Relaxed structures: In3AlB2N6

Hydrostatic pressure was applied to In3AlB2N6. The atoms and the lattice relaxed at each pressure.

In3AlB2N6 (Cm), at 2.5 GPa, relaxed in r2SCAN (VASP):
{"group": "Cm", "cell": {"a": 12.016, "b": 3.139, "c": 7.214, "beta": 104.32}, "sites": [["Al", "2a", 0.3719, 0, 0.2781], ["B", "2a", 0.3053, 0.5, 0.5728], ["B", "2a", 0.4507, 0, 0.8848], ["In", "2a", 0.0536, 0, 0.613], ["In", "2a", 0.0989, 0, 0.2184], ["In", "2a", 0.2343, 0.5, 0.9212], ["N", "2a", 0.0522, 0.5, 0.8012], ["N", "2a", 0.2182, 0, 0.5267], ["N", "2a", 0.2376, 0, 0.1058], ["N", "2a", 0.3694, 0.5, 0.7886], ["N", "2a", 0.3834, 0.5, 0.4283], ["N", "2a", 0.4746, 0, 0.111]]}

In3AlB2N6 (Cm), at 2.5 GPa, relaxed in PBEsol (VASP):
{"group": "Cm", "cell": {"a": 11.982, "b": 3.105, "c": 7.231, "beta": 104.48}, "sites": [["Al", "2a", 0.3728, 0, 0.2788], ["B", "2a", 0.3042, 0.5, 0.5728], ["B", "2a", 0.4487, 0, 0.8824], ["In", "2a", 0.055, 0, 0.6115], ["In", "2a", 0.0986, 0, 0.2183], ["In", "2a", 0.2339, 0.5, 0.9213], ["N", "2a", 0.0518, 0.5, 0.8006], ["N", "2a", 0.2205, 0, 0.5275], ["N", "2a", 0.2371, 0, 0.107], ["N", "2a", 0.3698, 0.5, 0.7899], ["N", "2a", 0.3839, 0.5, 0.4308], ["N", "2a", 0.4737, 0, 0.1092]]}

In3AlB2N6 (Cm), at 5 GPa, relaxed in r2SCAN (VASP):
{"group": "Cm", "cell": {"a": 11.979, "b": 3.115, "c": 7.192, "beta": 104.37}, "sites": [["Al", "2a", 0.3721, 0, 0.2781], ["B", "2a", 0.3049, 0.5, 0.5726], ["B", "2a", 0.4501, 0, 0.884], ["In", "2a", 0.0538, 0, 0.6121], ["In", "2a", 0.0987, 0, 0.2185], ["In", "2a", 0.2344, 0.5, 0.9208], ["N", "2a", 0.0523, 0.5, 0.8016], ["N", "2a", 0.2188, 0, 0.5272], ["N", "2a", 0.2374, 0, 0.1064], ["N", "2a", 0.3698, 0.5, 0.789], ["N", "2a", 0.3835, 0.5, 0.4286], ["N", "2a", 0.4742, 0, 0.111]]}

In3AlB2N6 (Cm), at 5 GPa, relaxed in PBEsol (VASP):
{"group": "Cm", "cell": {"a": 11.945, "b": 3.083, "c": 7.208, "beta": 104.54}, "sites": [["Al", "2a", 0.3729, 0, 0.2787], ["B", "2a", 0.3039, 0.5, 0.5726], ["B", "2a", 0.4482, 0, 0.8818], ["In", "2a", 0.0552, 0, 0.6107], ["In", "2a", 0.0985, 0, 0.2186], ["In", "2a", 0.234, 0.5, 0.9208], ["N", "2a", 0.052, 0.5, 0.801], ["N", "2a", 0.2209, 0, 0.5279], ["N", "2a", 0.2369, 0, 0.1075], ["N", "2a", 0.3701, 0.5, 0.7902], ["N", "2a", 0.3839, 0.5, 0.431], ["N", "2a", 0.4733, 0, 0.1091]]}

In3AlB2N6 (Cm), at 10 GPa, relaxed in r2SCAN (VASP):
{"group": "Cm", "cell": {"a": 11.914, "b": 3.073, "c": 7.15, "beta": 104.47}, "sites": [["Al", "2a", 0.3723, 0, 0.278], ["B", "2a", 0.3043, 0.5, 0.5722], ["B", "2a", 0.4492, 0, 0.8828], ["In", "2a", 0.054, 0, 0.6107], ["In", "2a", 0.0986, 0, 0.2188], ["In", "2a", 0.2346, 0.5, 0.9199], ["N", "2a", 0.0527, 0.5, 0.8024], ["N", "2a", 0.2196, 0, 0.5282], ["N", "2a", 0.2371, 0, 0.1074], ["N", "2a", 0.3706, 0.5, 0.7896], ["N", "2a", 0.3837, 0.5, 0.4291], ["N", "2a", 0.4734, 0, 0.1109]]}

In3AlB2N6 (Cm), at 10 GPa, relaxed in PBEsol (VASP):
{"group": "Cm", "cell": {"a": 11.879, "b": 3.043, "c": 7.164, "beta": 104.65}, "sites": [["Al", "2a", 0.3731, 0, 0.2786], ["B", "2a", 0.3033, 0.5, 0.5722], ["B", "2a", 0.4475, 0, 0.8808], ["In", "2a", 0.0554, 0, 0.6093], ["In", "2a", 0.0984, 0, 0.2192], ["In", "2a", 0.2343, 0.5, 0.92], ["N", "2a", 0.0524, 0.5, 0.8019], ["N", "2a", 0.2215, 0, 0.5286], ["N", "2a", 0.2366, 0, 0.1084], ["N", "2a", 0.3708, 0.5, 0.7906], ["N", "2a", 0.384, 0.5, 0.4315], ["N", "2a", 0.4726, 0, 0.109]]}
